Relaxed structures: SnSi5

One point defect at a time was put into SnSi5: Si-on-Sn antisite (site 1 of 2); Si-on-Sn antisite (site 2 of 2). The perfect cell has 36 atoms. Its lattice was held, and the atoms relaxed.

SnSi5 (P3m1), relaxed in r2SCAN (VASP):
{"group": "P3m1", "cell": {"a": 3.956, "c": 19.732}, "sites": [["Si", "1b", "1/3", "2/3", 0.3286], ["Si", "1b", "1/3", "2/3", 0.525], ["Si", "1b", "1/3", "2/3", 0.6455], ["Si", "1b", "1/3", "2/3", 0.8425], ["Si", "1b", "1/3", "2/3", 0.9617], ["Si", "1c", "2/3", "1/3", 0.1446], ["Si", "1c", "2/3", "1/3", 0.3662], ["Si", "1c", "2/3", "1/3", 0.4868], ["Si", "1c", "2/3", "1/3", 0.6838], ["Si", "1c", "2/3", "1/3", 0.8042], ["Sn", "1b", "1/3", "2/3", 0.1967], ["Sn", "1c", "2/3", "1/3", 0.0143]]}

SnSi5 (P3m1), relaxed in PBEsol (VASP):
{"group": "P3m1", "cell": {"a": 3.947, "c": 19.672}, "sites": [["Si", "1b", "1/3", "2/3", 0.0387], ["Si", "1b", "1/3", "2/3", 0.1582], ["Si", "1b", "1/3", "2/3", 0.3545], ["Si", "1b", "1/3", "2/3", 0.4751], ["Si", "1b", "1/3", "2/3", 0.6708], ["Si", "1c", "2/3", "1/3", 0.1961], ["Si", "1c", "2/3", "1/3", 0.3167], ["Si", "1c", "2/3", "1/3", 0.5128], ["Si", "1c", "2/3", "1/3", 0.6335], ["Si", "1c", "2/3", "1/3", 0.8553], ["Sn", "1b", "1/3", "2/3", 0.8025], ["Sn", "1c", "2/3", "1/3", 0.9856]]}

A neutral Si-on-Sn antisite (site 1 of 2) in SnSi5 (P3m1), 36-atom cell, relaxed in r2SCAN (VASP):
{"group": "P31m", "cell": {"a": 6.852, "c": 19.732}, "sites": [["Si", "1a", 0, 0, 0.0113], ["Si", "1a", 0, 0, 0.133], ["Si", "1a", 0, 0, 0.3664], ["Si", "1a", 0, 0, 0.4872], ["Si", "1a", 0, 0, 0.6841], ["Si", "1a", 0, 0, 0.8046], ["Si", "2b", "1/3", "2/3", 0.1448], ["Si", "2b", "1/3", "2/3", 0.364], ["Si", "2b", "1/3", "2/3", 0.4855], ["Si", "2b", "1/3", "2/3", 0.6861], ["Si", "2b", "1/3", "2/3", 0.8076], ["Si", "3c", 0, 0.3121, 0.966], ["Si", "3c", 0, 0.3299, 0.8457], ["Si", "3c", 0, 0.3304, 0.3264], ["Si", "3c", 0, 0.3343, 0.5252], ["Si", "3c", 0, 0.3344, 0.6463], ["Sn", "2b", "1/3", "2/3", 0.0143], ["Sn", "3c", 0, 0.3257, 0.1935]]}

A neutral Si-on-Sn antisite (site 1 of 2) in SnSi5 (P3m1), 36-atom cell, relaxed in PBEsol (VASP):
{"group": "P31m", "cell": {"a": 6.837, "c": 19.672}, "sites": [["Si", "1a", 0, 0, 0.0114], ["Si", "1a", 0, 0, 0.1329], ["Si", "1a", 0, 0, 0.3668], ["Si", "1a", 0, 0, 0.4877], ["Si", "1a", 0, 0, 0.6834], ["Si", "1a", 0, 0, 0.8041], ["Si", "2b", "1/3", "2/3", 0.1447], ["Si", "2b", "1/3", "2/3", 0.3642], ["Si", "2b", "1/3", "2/3", 0.4858], ["Si", "2b", "1/3", "2/3", 0.6858], ["Si", "2b", "1/3", "2/3", 0.8074], ["Si", "3c", 0, 0.3122, 0.9656], ["Si", "3c", 0, 0.3299, 0.8451], ["Si", "3c", 0, 0.3303, 0.3269], ["Si", "3c", 0, 0.3345, 0.525], ["Si", "3c", 0, 0.3346, 0.6463], ["Sn", "2b", "1/3", "2/3", 0.0142], ["Sn", "3c", 0, 0.3252, 0.1943]]}

A neutral Si-on-Sn antisite (site 2 of 2) in SnSi5 (P3m1), 36-atom cell, relaxed in r2SCAN (VASP):
{"group": "P31m", "cell": {"a": 6.852, "c": 19.732}, "sites": [["Si", "1a", 0, 0, 0.1958], ["Si", "1a", 0, 0, 0.3196], ["Si", "1a", 0, 0, 0.5247], ["Si", "1a", 0, 0, 0.6457], ["Si", "1a", 0, 0, 0.842], ["Si", "1a", 0, 0, 0.961], ["Si", "2b", "1/3", "2/3", 0.3273], ["Si", "2b", "1/3", "2/3", 0.5231], ["Si", "2b", "1/3", "2/3", 0.6444], ["Si", "2b", "1/3", "2/3", 0.8451], ["Si", "2b", "1/3", "2/3", 0.9656], ["Si", "3c", 0, 0.6653, 0.8051], ["Si", "3c", 0, 0.6656, 0.6839], ["Si", "3c", 0, 0.6688, 0.4846], ["Si", "3c", 0, 0.6693, 0.3633], ["Si", "3c", 0, 0.6903, 0.149], ["Sn", "2b", "1/3", "2/3", 0.1956], ["Sn", "3c", 0, 0.6718, 0.0172]]}

A neutral Si-on-Sn antisite (site 2 of 2) in SnSi5 (P3m1), 36-atom cell, relaxed in PBEsol (VASP):
{"group": "P31m", "cell": {"a": 6.837, "c": 19.672}, "sites": [["Si", "1a", 0, 0, 0.1965], ["Si", "1a", 0, 0, 0.3199], ["Si", "1a", 0, 0, 0.5248], ["Si", "1a", 0, 0, 0.6459], ["Si", "1a", 0, 0, 0.8411], ["Si", "1a", 0, 0, 0.9603], ["Si", "2b", "1/3", "2/3", 0.3278], ["Si", "2b", "1/3", "2/3", 0.5228], ["Si", "2b", "1/3", "2/3", 0.6442], ["Si", "2b", "1/3", "2/3", 0.8446], ["Si", "2b", "1/3", "2/3", 0.9653], ["Si", "3c", 0, 0.665, 0.8048], ["Si", "3c", 0, 0.6654, 0.6835], ["Si", "3c", 0, 0.669, 0.4848], ["Si", "3c", 0, 0.6697, 0.3635], ["Si", "3c", 0, 0.6903, 0.1491], ["Sn", "2b", "1/3", "2/3", 0.1961], ["Sn", "3c", 0, 0.6721, 0.0175]]}
